Relaxed structures: W3CrB4

Films of W3CrB4 with (100) faces were cut to different thicknesses. Each has the bulk's composition, and bare surfaces. Indices refer to the conventional cell of the ordered crystal (Imm2). On the tetragonal axes of the simpler crystal in which Cr and W aren't told apart, (100) is of the type {100}. The in-plane lattice was held at the bulk's, and all atoms relaxed.

The (100) surface of W3CrB4 (Imm2), 4.6 Å film, spin-polarized, relaxed in r2SCAN:
24
Lattice="3.0879 0 0 0 16.6292 0 0 0 16.064" pbc="T T F"
B 1.544 0.864 6.514
B 0 4.82 6.482
B 1.544 5.732 6.49
B 0 9.926 6.527
Cr 0 12.537 6.519
W 0 2.53 6.601
W 1.544 8.27 6.589
W 1.544 14.914 6.591
W 0 0.046 8.032
B 1.544 1.85 8.032
Cr 1.544 4.195 8.032
W 0 6.474 8.032
B 0 8.943 8.032
W 1.544 10.708 8.032
B 1.544 13.098 8.032
B 0 14.184 8.032
B 1.544 0.864 9.55
W 0 2.53 9.463
W 1.544 8.27 9.475
B 0 9.926 9.537
Cr 0 12.537 9.545
W 1.544 14.914 9.473
B 0 4.82 9.582
B 1.544 5.732 9.574

The (100) surface of W3CrB4 (Imm2), 4.6 Å film, spin-polarized, relaxed in PBEsol:
24
Lattice="3.0774 0 0 0 16.5951 0 0 0 16.064" pbc="T T F"
B 1.539 0.836 6.529
B 0 4.809 6.527
B 1.539 5.724 6.508
B 0 9.95 6.532
W 0 2.512 6.623
W 1.539 8.275 6.599
W 1.539 14.8 6.59
Cr 0 12.52 6.686
W 0 0.015 8.032
B 1.539 1.808 8.032
Cr 1.539 4.197 8.032
W 0 6.497 8.032
B 0 8.97 8.032
W 1.539 10.754 8.032
B 1.539 13.072 8.032
B 0 14.154 8.032
W 0 2.512 9.441
Cr 0 12.52 9.378
B 1.539 0.836 9.535
B 0 4.809 9.537
W 1.539 8.275 9.465
B 0 9.95 9.532
W 1.539 14.8 9.474
B 1.539 5.724 9.556

The (100) surface of W3CrB4 (Imm2), 6.1 Å film, relaxed in r2SCAN:
32
Lattice="3.0879 0 0 0 16.6292 0 0 0 17.596" pbc="T T F"
B 1.544 0.976 6.457
B 0 9.887 6.498
W 1.544 14.809 6.52
B 0 4.851 6.592
B 1.544 5.753 6.586
W 0 2.568 6.67
W 1.544 8.282 6.673
Cr 0 12.472 6.656
W 0 16.627 7.847
W 1.544 10.77 7.943
B 1.544 13.095 7.935
B 0 14.128 7.935
B 1.544 1.832 8.067
Cr 1.544 4.203 8.15
W 0 6.527 8.089
B 0 8.974 8.115
Cr 0 12.517 9.446
B 1.544 0.66 9.481
B 0 10.147 9.529
W 1.544 14.841 9.507
W 0 2.455 9.653
B 0 4.78 9.661
B 1.544 5.813 9.661
W 1.544 8.312 9.749
Cr 1.544 4.157 10.94
W 1.544 10.883 10.926
W 0 16.597 10.923
B 1.544 13.166 11.004
B 0 14.068 11.01
B 1.544 1.572 11.098
W 0 6.495 11.076
B 0 9.29 11.139

The (100) surface of W3CrB4 (Imm2), 6.1 Å film, relaxed in PBEsol:
32
Lattice="3.0774 0 0 0 16.5951 0 0 0 17.596" pbc="T T F"
B 1.539 0.946 6.466
B 0 9.889 6.507
W 1.539 14.777 6.537
B 0 4.83 6.601
B 1.539 5.731 6.584
W 0 2.55 6.664
W 1.539 8.277 6.664
Cr 0 12.457 6.676
W 0 16.589 7.865
W 1.539 10.748 7.959
B 1.539 13.072 7.957
B 0 14.106 7.958
B 1.539 1.825 8.061
Cr 1.539 4.194 8.145
W 0 6.52 8.074
B 0 8.962 8.107
B 1.539 0.664 9.489
B 0 10.123 9.535
Cr 0 12.492 9.451
W 1.539 14.818 9.522
W 0 2.45 9.637
B 0 4.774 9.639
B 1.539 5.809 9.638
W 1.539 8.291 9.731
Cr 1.539 4.16 10.92
W 1.539 10.848 10.932
W 0 16.575 10.932
B 1.539 13.128 10.995
B 0 14.028 11.012
B 1.539 1.592 11.089
W 0 6.48 11.059
B 0 9.243 11.13

The (100) surface of W3CrB4 (Imm2), 7.7 Å film, relaxed in r2SCAN:
40
Lattice="3.0879 0 0 0 16.6292 0 0 0 19.128" pbc="T T F"
B 1.544 0.903 6.495
B 0 4.815 6.504
B 1.544 5.678 6.508
B 0 10.005 6.496
W 0 2.534 6.639
W 1.544 8.349 6.593
W 1.544 14.778 6.571
Cr 0 12.494 6.717
W 0 16.614 7.923
B 1.544 1.793 8.044
W 0 6.518 7.976
B 0 9.017 8.032
W 1.544 10.797 7.986
B 1.544 13.1 8.035
B 0 14.137 8.012
Cr 1.544 4.2 8.113
B 1.544 0.699 9.564
W 0 2.469 9.564
B 0 4.82 9.564
B 1.544 5.828 9.564
W 1.544 8.301 9.564
B 0 10.085 9.564
Cr 0 12.531 9.564
W 1.544 14.87 9.564
Cr 1.544 4.2 11.015
B 1.544 1.793 11.084
B 0 9.017 11.096
W 1.544 10.797 11.142
B 1.544 13.1 11.093
B 0 14.137 11.116
W 0 6.518 11.152
W 0 16.614 11.205
Cr 0 12.494 12.411
W 0 2.534 12.489
W 1.544 8.349 12.535
B 1.544 0.903 12.633
B 0 4.815 12.624
B 1.544 5.678 12.62
B 0 10.005 12.632
W 1.544 14.778 12.557

The (100) surface of W3CrB4 (Imm2), 7.7 Å film, relaxed in PBEsol:
40
Lattice="3.0774 0 0 0 16.5951 0 0 0 19.128" pbc="T T F"
B 1.539 0.886 6.5
B 0 4.8 6.53
B 1.539 5.671 6.521
B 0 9.987 6.509
W 0 2.524 6.642
W 1.539 8.327 6.599
W 1.539 14.746 6.579
Cr 0 12.486 6.725
W 0 16.579 7.926
B 1.539 1.788 8.045
W 0 6.508 7.981
B 0 9 8.035
W 1.539 10.774 7.991
B 1.539 13.072 8.046
B 0 14.115 8.027
Cr 1.539 4.192 8.118
B 1.539 0.694 9.564
W 0 2.462 9.564
B 0 4.81 9.564
B 1.539 5.815 9.564
W 1.539 8.287 9.564
B 0 10.072 9.564
Cr 0 12.5 9.564
W 1.539 14.843 9.564
Cr 1.539 4.192 11.01
B 1.539 1.788 11.083
W 0 6.508 11.147
B 0 9 11.092
W 1.539 10.774 11.137
B 1.539 13.072 11.082
B 0 14.115 11.101
W 0 16.579 11.202
Cr 0 12.486 12.403
W 0 2.524 12.486
W 1.539 8.327 12.529
W 1.539 14.746 12.549
B 1.539 0.886 12.628
B 0 4.8 12.598
B 1.539 5.671 12.607
B 0 9.987 12.619
